Relaxed structures: CdAs2

In CdAs2, one As atom in 16 was replaced by Cl, In or Au. All runs used one cell of 24 atoms, in which the atoms and the lattice relaxed.

Cl substituting for As in CdAs2 (I4122), 1 in 16, relaxed in r2SCAN:
24
Lattice="0 -7.8371 -4.6187 8.0859 -0.0493 4.7088 -8.0859 -0.0493 4.7088" pbc="T T T"
As 0.546 -6.073 -1.737
As 2.051 -4.509 -0.609
As -2.043 -3.456 -0.613
Cd -0.091 -7.792 0.236
Cl -4.099 -5.921 0.656
As 3.582 -5.921 0.656
Cd -0.091 -4.05 1.076
As -1.957 -0.424 1.826
As 2.051 -7.333 1.921
As 1.696 -0.214 1.994
Cd -4.074 -3.907 2.389
Cd 3.941 -3.906 2.43
As 0.546 -5.769 3.05
As -0.189 -2.002 2.966
Cd -4.074 -0.098 3.542
Cd 3.941 -0.099 3.501
As 1.696 -3.79 3.937
As -1.957 -3.581 4.105
Cd -0.052 -7.81 4.753
As -3.456 -2.063 5.256
As 4.63 -1.991 5.383
Cd -0.052 -4.131 5.977
As -2.043 -0.548 6.544
As -0.503 -2.052 7.674

Cl substituting for As in CdAs2 (I4122), 1 in 16, relaxed in PBEsol:
24
Lattice="0 -7.7188 -4.5701 7.965 -0.0593 4.6773 -7.965 -0.0593 4.6773" pbc="T T T"
As 0.526 -5.997 -1.712
As 2.025 -4.417 -0.579
As -2.014 -3.433 -0.613
Cd -0.095 -7.682 0.252
Cl -4.113 -5.841 0.665
As 3.578 -5.841 0.665
Cd -0.095 -3.999 1.078
As -1.914 -0.387 1.83
As 2.025 -7.264 1.91
As 1.695 -0.249 1.943
Cd -4.024 -3.848 2.38
Cd 3.874 -3.845 2.417
As 0.526 -5.685 3.042
As -0.135 -1.982 2.95
Cd -4.024 -0.115 3.52
Cd 3.874 -0.118 3.483
As 1.695 -3.714 3.957
As -1.914 -3.576 4.07
Cd -0.066 -7.679 4.729
As -3.424 -2.055 5.223
As 4.541 -1.967 5.355
Cd -0.066 -4.121 5.956
As -2.014 -0.53 6.513
As -0.459 -2.041 7.627

In substituting for As in CdAs2 (I4122), 1 in 16, spin-polarized, relaxed in r2SCAN:
24
Lattice="0 -8.0173 -4.6931 8.1938 -0.0127 4.7139 -8.1938 -0.0127 4.7139" pbc="T T T"
As 1.981 -7.73 -2.867
As 0.547 -6.07 -1.793
As 2.047 -4.541 -0.585
As -2.033 -3.565 -0.611
Cd -0.039 -7.989 0.024
In -4.548 -6.024 0.605
As 3.579 -6.024 0.605
Cd -0.039 -4.059 1.186
As -2.02 -0.507 1.744
As 2.047 -7.507 1.795
Cd 4.054 -4.013 2.387
Cd -4.132 -3.786 2.486
As 0.547 -5.979 3.003
As -0.52 -2.015 2.951
Cd -4.132 -0.245 3.416
Cd 4.054 -0.018 3.516
As 1.981 -4.318 4.077
As -2.02 -3.524 4.158
Cd -8.154 -0.039 4.71
As 4.665 -2.022 5.262
As -3.529 -2.022 5.354
Cd 0.04 -4.005 5.907
As -2.033 -0.466 6.514
As -0.536 -2.028 7.665

In substituting for As in CdAs2 (I4122), 1 in 16, spin-polarized, relaxed in PBEsol:
24
Lattice="0 -7.808 -4.6963 8.1218 -0.008 4.7096 -8.1218 -0.008 4.7096" pbc="T T T"
As 1.942 -7.622 -2.817
As 0.527 -5.908 -1.783
Cd 4.074 -7.775 -1.199
As 2.02 -4.36 -0.581
As -2.024 -3.509 -0.592
Cd -0.023 -7.793 0.039
In -4.625 -5.863 0.599
As 3.545 -5.863 0.599
Cd -0.023 -3.933 1.158
As -1.985 -0.427 1.748
As 2.02 -7.366 1.779
Cd 4.074 -3.951 2.397
Cd -4.082 -3.715 2.472
As -0.482 -1.959 2.947
As 0.527 -5.818 2.981
Cd -4.082 -0.203 3.422
As 1.942 -4.104 4.014
As -1.985 -3.491 4.146
Cd -8.078 -0.021 4.711
As -3.51 -1.988 5.337
As 4.612 -1.938 5.266
Cd 0.044 -3.905 5.892
As -2.024 -0.409 6.485
As -0.526 -1.967 7.656

Au substituting for As in CdAs2 (I4122), 1 in 16, relaxed in r2SCAN:
24
Lattice="0 -7.9212 -4.6111 8.1737 -0.0502 4.6961 -8.1737 -0.0502 4.6961" pbc="T T T"
Cd 0.019 -7.902 -4.558
As 2.063 -7.823 -2.737
As 0.596 -6.072 -1.75
Cd 4.206 -7.892 -1.126
As 2.069 -4.518 -0.555
As -1.979 -3.494 -0.551
Au -5.2 -5.985 0.651
As 3.591 -5.985 0.651
Cd 0.046 -3.996 1.198
As -2.047 -0.449 1.833
As 2.069 -7.452 1.857
Cd -4.236 -3.845 2.32
Cd 4.206 -4.077 2.427
As -0.551 -2.024 2.956
As 0.596 -5.897 3.051
Cd -4.236 -0.203 3.593
As 2.063 -4.146 4.039
As -2.047 -3.599 4.08
Cd 0.046 -0.053 4.715
As -3.504 -2.1 5.34
As 4.67 -1.998 5.268
Cd 0.019 -4.068 5.86
As -1.979 -0.554 6.464
As -0.48 -2.074 7.652

Au substituting for As in CdAs2 (I4122), 1 in 16, relaxed in PBEsol:
24
Lattice="0 -7.8114 -4.5556 8.0689 -0.0552 4.6494 -8.0689 -0.0552 4.6494" pbc="T T T"
Cd -0.013 -7.759 -4.507
As 2.034 -7.781 -2.714
As 0.576 -6.002 -1.733
Cd 4.169 -7.766 -1.127
As 2.05 -4.432 -0.546
As -1.942 -3.455 -0.533
Cd 0.053 -7.865 0.12
Au -5.176 -5.907 0.652
As 3.576 -5.907 0.652
Cd 0.053 -3.949 1.183
As 2.05 -7.382 1.849
As -2.02 -0.4 1.839
Cd -4.193 -3.796 2.267
Cd 4.169 -4.048 2.43
As -0.509 -2.001 2.929
As 0.576 -5.811 3.037
Cd -4.193 -0.206 3.591
As 2.034 -4.032 4.017
As -2.02 -3.602 4.019
As 4.588 -1.951 5.213
As -3.481 -2.106 5.295
Cd -0.013 -4.055 5.81
As -1.942 -0.547 6.392
As -0.428 -2.056 7.579
